Relaxed structures: BeNi3Al2

The outermost plane of Al on both faces of a (010) film of BeNi3Al2 was replaced by Si, Ga or In. The film has 12 atoms in its cell. They relaxed, at the in-plane lattice that an earlier step gave it.

A (010) film of BeNi3Al2, about 12 Å thick ({110} on the underlying cubic axes), relaxed in PBE (VASP):
12
Lattice="2.7709 0 0 0 4.0166 0 0 0 23.0678" pbc="T T F"
Al 1.385 2.008 6.44
Ni 0 0 6.779
Be 1.385 0 8.538
Ni 0 2.008 8.536
Ni 0 0 10.345
Al 1.385 2.008 10.563
Al 1.385 0 12.505
Ni 0 2.008 12.723
Ni 0 0 14.532
Be 1.385 2.008 14.529
Ni 0 2.008 16.289
Al 1.385 0 16.628

A (010) film of BeNi3Al2, about 12 Å thick ({110} on the underlying cubic axes), with Si for the outermost Al, relaxed in PBE (VASP):
12
Lattice="2.7709 0 0 0 4.0166 0 0 0 23.1889" pbc="T T F"
Si 1.385 2.008 6.678
Ni 0 0 6.758
Be 1.385 0 8.57
Ni 0 2.008 8.577
Ni 0 0 10.4
Al 1.385 2.008 10.634
Al 1.385 0 12.555
Ni 0 2.008 12.789
Ni 0 0 14.612
Be 1.385 2.008 14.619
Ni 0 2.008 16.431
Si 1.385 0 16.511

A (010) film of BeNi3Al2, about 12 Å thick ({110} on the underlying cubic axes), with Ga for the outermost Al, relaxed in PBE (VASP):
12
Lattice="2.7709 0 0 0 4.0166 0 0 0 23.1889" pbc="T T F"
Ga 1.385 2.008 6.444
Ni 0 0 6.837
Be 1.385 0 8.621
Ni 0 2.008 8.599
Ni 0 0 10.421
Al 1.385 2.008 10.615
Al 1.385 0 12.573
Ni 0 2.008 12.768
Ni 0 0 14.59
Be 1.385 2.008 14.568
Ni 0 2.008 16.351
Ga 1.385 0 16.745

A (010) film of BeNi3Al2, about 12 Å thick ({110} on the underlying cubic axes), with In for the outermost Al, relaxed in PBE (VASP):
12
Lattice="2.7709 0 0 0 4.0166 0 0 0 23.1889" pbc="T T F"
In 1.385 2.008 6.049
Ni 0 0 6.942
Ni 0 2.008 8.574
Be 1.385 0 8.69
Ni 0 0 10.467
Al 1.385 2.008 10.587
Al 1.385 0 12.602
Ni 0 2.008 12.722
Be 1.385 2.008 14.499
Ni 0 0 14.615
Ni 0 2.008 16.247
In 1.385 0 17.14
